Orthorhombic Zn2V3CoO8 from first principles

The starting structure is that of Li2MnV3O8 (P31c), with Mn replaced by Co, and Li replaced by Zn.

Method
VASP relaxed the atoms and the lattice in PBE+U, with PBE PAW potentials (O, V_pv, Co, Zn), a 520 eV cutoff, Gaussian smearing of 0.05 eV, U = 3.25 eV on V d, U = 3.32 eV on Co d and 5×5×2 k-points along the computed cell's own vectors. r2SCAN was run once at that geometry, with no U, from the same starting spins. The spins are collinear and spin–orbit coupling is left out, so no moment has an orbital part. An atom's moment is the part within a sphere round it, so the atoms' moments needn't add up to the cell's. In a test, such moments on V to Ni lay typically 0.2 to 0.4 μB from measured ordered moments. In a test, a search of spin orders like the one below ended with antiparallel spins for three in four known antiferromagnets, and with parallel ones for seven in eight ferromagnets.

Computing times, on virtual CPUs of a shared server
Method | k-points | Work | Runs | Total CPU time
PBE+U (VASP) | 5×5×2 | 1 cell of 28 atoms, relaxed | 25 | 54 h
r2SCAN (VASP) | 5×5×2 | 1 cell of 28 atoms, fixed geometry | 1 | 3.5 h
A total includes any relaxation, mostly from another method's geometry, and further runs for band edges, spin states, other properties or references, whose cells and meshes can differ.

The PBE+U formation energy is against the pure elements, each relaxed by the same method but with no U on V or Co. It includes the fitted corrections of Wang et al. (2021) that the Materials Project uses: −0.687 eV for each O, −1.700 eV for each V and −1.638 eV for each Co. In a test on known compounds, such values lay typically 0.05 eV per atom from measured enthalpies, and over 0.18 in one case of ten. It doesn't show whether the crystal is stable against other compounds.

Structure
The crystal is orthorhombic (Cmc21). Its 28-atom cell in extended XYZ format, in Å:
28
Lattice="6.0205 0.0583 0 -2.9597 5.1264 0 0 0 10.0024" pbc="T T T"
O -1.495 4.286 6.069
O -1.375 2.624 3.341
O 0.016 3.427 0.978
O 0.021 0.012 3.111
O 3.039 5.172 8.113
O 0.004 1.689 6.069
O 0 4.97 3.344
O 1.345 2.642 3.344
O 1.421 0.821 1.073
O 1.64 4.364 6.074
O 1.716 2.543 8.346
O 3.061 0.215 8.346
O 3.045 1.758 5.98
O 3.057 3.496 1.068
O 4.435 2.561 8.342
O 4.556 0.899 1.068
V -1.423 4.208 2.131
V -0.027 1.79 2.131
V 1.504 4.286 2.159
V 1.557 0.899 7.16
V 3.088 3.395 7.133
V 4.484 0.977 7.133
Co 0.027 3.433 4.918
Co 3.034 1.752 9.919
Zn 0.081 3.464 8.925
Zn 3.029 5.167 9.957
Zn 0.032 0.018 4.956
Zn 2.98 1.72 3.924

Spin moments in μB, in the same order of atoms:
PBE+U: 0.03 0.08 0.03 0.01 0.01 0.03 0.03 0.03 0.04 0.04 0.03 0.03 0.03 0.03 0.08 0.03 −1.45 −1.45 1.86 1.86 −1.45 −1.45 2.74 2.74 0.00 0.00 0.00 0.00
r2SCAN: 0.06 0.08 0.02 0.00 0.00 0.06 0.04 0.04 0.07 0.07 0.04 0.04 0.02 0.06 0.08 0.06 −1.42 −1.42 1.71 1.71 −1.42 −1.42 2.67 2.67 −0.01 0.00 0.00 −0.01

Results
Net spin moment of the 28-atom cell: PBE+U gives 4.00 μB, r2SCAN gives 3.74 μB
Formation energy: PBE+U gives −2.104 eV/atom
Volume: PBE+U gives 11.09 Å³ per atom

In PBE+U the state given has antiparallel spins that don't cancel, and a gap at the computed k-points. Its spins started with sizes of 3 μB on V and 4 μB on Co. The crystal was first relaxed from a start with parallel spins, and two other patterns of signs were then tried at that geometry. The lower lay 28 meV per atom of Co or V below the first state, so it was relaxed in its turn and is the one given. The first had parallel spins, with a net moment of 16.00 μB for this cell. An order that wasn't tried may lie lower. The same was done from low starting moments on Co, which ended 64 meV per atom higher, with no moment on Co. The relaxation kept the symmetry of the atoms and their starting spins. Any distortions of under 0.02 Å were then averaged out. The crystal started in the space group P31c and ended in Cmc21. That change may belong to this one state at 0 K, and need not be seen in a sample.